Relaxed structures: InN

A uniaxial stress strained InN along [001]. Positive strain is tensile. The atoms and the rest of the lattice relaxed, so that the only stress is the imposed one.

InN (Fm-3m), -0.75% uniaxial strain along [001], relaxed in r2SCAN (VASP):
{"group": "I4/mmm", "cell": {"a": 3.305, "c": 4.627}, "sites": [["In", "2a", 0, 0, 0], ["N", "2b", 0, 0, 0.5]]}

InN (Fm-3m), -0.75% uniaxial strain along [001], relaxed in PBEsol (VASP):
{"group": "I4/mmm", "cell": {"a": 3.296, "c": 4.615}, "sites": [["In", "2a", 0, 0, 0], ["N", "2b", 0, 0, 0.5]]}

InN (Fm-3m), -0.75% uniaxial strain along [001], relaxed in LDA (GPAW):
{"group": "I4/mmm", "cell": {"a": 3.26, "c": 4.564}, "sites": [["In", "2a", 0, 0, 0], ["N", "2b", 0, 0, 0.5]]}

InN (Fm-3m), +0.75% uniaxial strain along [001], relaxed in r2SCAN (VASP):
{"group": "I4/mmm", "cell": {"a": 3.289, "c": 4.697}, "sites": [["In", "2a", 0, 0, 0], ["N", "2b", 0, 0, 0.5]]}

InN (Fm-3m), +0.75% uniaxial strain along [001], relaxed in PBEsol (VASP):
{"group": "I4/mmm", "cell": {"a": 3.281, "c": 4.685}, "sites": [["In", "2a", 0, 0, 0], ["N", "2b", 0, 0, 0.5]]}

InN (Fm-3m), +0.75% uniaxial strain along [001], relaxed in LDA (GPAW):
{"group": "I4/mmm", "cell": {"a": 3.245, "c": 4.633}, "sites": [["In", "2a", 0, 0, 0], ["N", "2b", 0, 0, 0.5]]}

InN (Fm-3m), +1.5% uniaxial strain along [001], relaxed in r2SCAN (VASP):
{"group": "I4/mmm", "cell": {"a": 3.282, "c": 4.732}, "sites": [["In", "2a", 0, 0, 0], ["N", "2b", 0, 0, 0.5]]}

InN (Fm-3m), +1.5% uniaxial strain along [001], relaxed in PBEsol (VASP):
{"group": "I4/mmm", "cell": {"a": 3.274, "c": 4.72}, "sites": [["In", "2a", 0, 0, 0], ["N", "2b", 0, 0, 0.5]]}

InN (Fm-3m), +1.5% uniaxial strain along [001], relaxed in LDA (GPAW):
{"group": "I4/mmm", "cell": {"a": 3.238, "c": 4.668}, "sites": [["In", "2a", 0, 0, 0], ["N", "2b", 0, 0, 0.5]]}

InN (Fm-3m), +1.5% uniaxial strain along [001], relaxed in SCAN (GPAW):
{"group": "I4/mmm", "cell": {"a": 3.271, "c": 4.717}, "sites": [["In", "2a", 0, 0, 0], ["N", "2b", 0, 0, 0.5]]}

InN (Fm-3m), +1.5% uniaxial strain along [001], other dimensions held, relaxed in r2SCAN (VASP):
{"group": "I4/mmm", "cell": {"a": 3.297, "c": 4.732}, "sites": [["In", "2a", 0, 0, 0], ["N", "2b", 0, 0, 0.5]]}

InN (Fm-3m), +1.5% uniaxial strain along [001], other dimensions held, relaxed in PBEsol (VASP):
{"group": "I4/mmm", "cell": {"a": 3.288, "c": 4.72}, "sites": [["In", "2a", 0, 0, 0], ["N", "2b", 0, 0, 0.5]]}

InN (Fm-3m), +1.5% uniaxial strain along [001], other dimensions held, relaxed in LDA (GPAW):
{"group": "I4/mmm", "cell": {"a": 3.252, "c": 4.668}, "sites": [["In", "2a", 0, 0, 0], ["N", "2b", 0, 0, 0.5]]}
